Relaxed structures: TiPd6In

In TiPd6In, every Ti atom was replaced by V, Zr or Ta. Each began in the structure of TiPd6In, and the atoms and the lattice relaxed within its symmetry.

TaPd6In (P4/mmm), relaxed in PBEsol:
{"group": "P4/mmm", "cell": {"a": 3.934, "c": 7.891}, "sites": [["In", "1b", 0, 0, 0.5], ["Pd", "1c", 0.5, 0.5, 0], ["Pd", "1d", 0.5, 0.5, 0.5], ["Pd", "4i", 0, 0.5, 0.2387], ["Ta", "1a", 0, 0, 0]]}
